Relaxed structures: Pt4Ni

In Pt4Ni, a fraction x of the Ni atoms was replaced by Ag. Every composition used one cell of 10 atoms with 2 of these sites, and the atoms and the lattice relaxed.

Pt4Ni (C2/m), spin-polarized, relaxed in optPBE-vdW (VASP):
{"group": "C2/m", "cell": {"a": 4.823, "b": 2.779, "c": 11.365, "beta": 98.09}, "sites": [["Ni", "2a", 0, 0, 0], ["Pt", "4i", 0.1065, 0.5, 0.8171], ["Pt", "4i", 0.2024, 0, 0.6054]]}

Pt4Ni (C2/m), spin-polarized, relaxed in r2SCAN (our DFT code):
{"group": "C2/m", "cell": {"a": 4.756, "b": 2.74, "c": 11.313, "beta": 98.19}, "sites": [["Ni", "2a", 0, 0, 0], ["Pt", "4i", 0.1053, 0.5, 0.8173], ["Pt", "4i", 0.2017, 0, 0.6051]]}

Pt8NiAg (P2/m), spin-polarized, relaxed in optPBE-vdW (VASP):
{"group": "P2/m", "cell": {"a": 4.841, "b": 2.789, "c": 11.674, "beta": 97.38}, "sites": [["Ag", "1a", 0, 0, 0], ["Ni", "1e", 0.5, 0.5, 0], ["Pt", "2m", 0.2002, 0, 0.5998], ["Pt", "2m", 0.4055, 0, 0.19], ["Pt", "2n", 0.1016, 0.5, 0.8022], ["Pt", "2n", 0.301, 0.5, 0.3966]]}

Pt8NiAg (P2/m), spin-polarized, relaxed in r2SCAN (our DFT code) (doubtful):
{"group": "P2/m", "cell": {"a": 4.776, "b": 2.754, "c": 11.577, "beta": 97.61}, "sites": [["Ag", "1a", 0, 0, 0], ["Ni", "1e", 0.5, 0.5, 0], ["Pt", "2m", 0.1994, 0, 0.6006], ["Pt", "2m", 0.4069, 0, 0.1894], ["Pt", "2n", 0.0999, 0.5, 0.8025], ["Pt", "2n", 0.3015, 0.5, 0.3974]]}

Pt8NiAg (P2/m), spin-polarized, relaxed in HSE06 (our DFT code) (doubtful):
{"group": "P2/m", "cell": {"a": 4.795, "b": 2.768, "c": 11.488, "beta": 97.38}, "sites": [["Ag", "1a", 0, 0, 0], ["Ni", "1e", 0.5, 0.5, 0], ["Pt", "2m", 0.1983, 0, 0.6006], ["Pt", "2m", 0.4107, 0, 0.1903], ["Pt", "2n", 0.0953, 0.5, 0.7998], ["Pt", "2n", 0.3038, 0.5, 0.3993]]}

Pt4Ag (C2/m), relaxed in PBEsol (our DFT code):
{"group": "C2/m", "cell": {"a": 4.78, "b": 2.755, "c": 11.703, "beta": 97.86}, "sites": [["Ag", "2a", 0, 0, 0], ["Pt", "4i", 0.0994, 0.5, 0.7967], ["Pt", "4i", 0.1996, 0, 0.5985]]}

Pt4Ag (C2/m), relaxed in optPBE-vdW (VASP):
{"group": "C2/m", "cell": {"a": 4.867, "b": 2.807, "c": 11.955, "beta": 97.77}, "sites": [["Ag", "2a", 0, 0, 0], ["Pt", "4i", 0.0992, 0.5, 0.7964], ["Pt", "4i", 0.1995, 0, 0.5983]]}
